Crystal record: ZnCd2Se2Te (P3m1)

ZnCd2Se2Te was modelled from MgCd2Se2Te (P3m1; itself made from CdSe by substitution) by replacing Mg by Zn.

How was it computed?
VASP relaxed the cell in PBE, with PBE PAW potentials (Zn, Se, Cd, Te), a 450 eV cutoff, Gaussian smearing of 0.02 eV. That geometry also served for G0W0@PBE (ABINIT) and GLLB-SC (GPAW). A copy was also relaxed with the machine-learned potential PET-OMAD-S.

Computing times, on virtual CPUs of a shared server
Method | k-points | One run
PBE (VASP) | 7×7×3 | not given
GLLB-SC (GPAW) | 7×7×3 | 54 s on 2 CPUs
HSE06@PBE (GPAW) | 4×4×2 | 71 s on 2 CPUs
G0W0@PBE (ABINIT) | 3×3×1 | not given
PET-OMAD-S | n/a | under 1 s on 1 CPU
One run is the wall time to compute the 6-atom cell from scratch, at fixed geometry with those k-points, plus any analysis of its bands, orbitals and charges, which differs between methods.

The G0W0@PBE gap is rough, as its k-mesh is coarse. Spin-orbit coupling is left out of the properties listed below, though the crystal holds Te.

Where are the atoms?
The crystal is trigonal (P3m1). Its primitive cell in POSCAR format:
ZnCd2Se2Te
1.0
4.3812 0 0
-2.1906 3.7942 0
0 0 10.7194
Zn Se Cd Te
1 2 2 1
Direct
0 0 0.9885
0.3333 0.6667 0.4229
0 0 0.757
0.6667 0.3333 0.3375
0.3333 0.6667 0.6731
0.6667 0.3333 0.071

Zn has 1 Se at 2.48 and 3 Te at 2.68 Å.

What does the calculation predict?
Band gap (eV): PBE gives 0.48, G0W0@PBE gives 1.03, GLLB-SC gives 1.14
Formation energy (eV/atom): PBE gives −0.576, PET-OMAD-S gives −0.519
Volume per atom (Å³): PBE gives 29.70, PET-OMAD-S gives 28.07
Bulk modulus (GPa): PBE gives 44, PET-OMAD-S gives 50
Harmonic-mean electron mass (m_e): PBE gives 0.058, GLLB-SC gives 0.089
Harmonic-mean hole mass (m_e): PBE gives 0.15, GLLB-SC gives 0.22

In PBE the gap is direct; the valence edge is mainly Te p and Se p.

What is known of its stability?
At 0 K, PBE finds no imaginary vibration at the zone centre.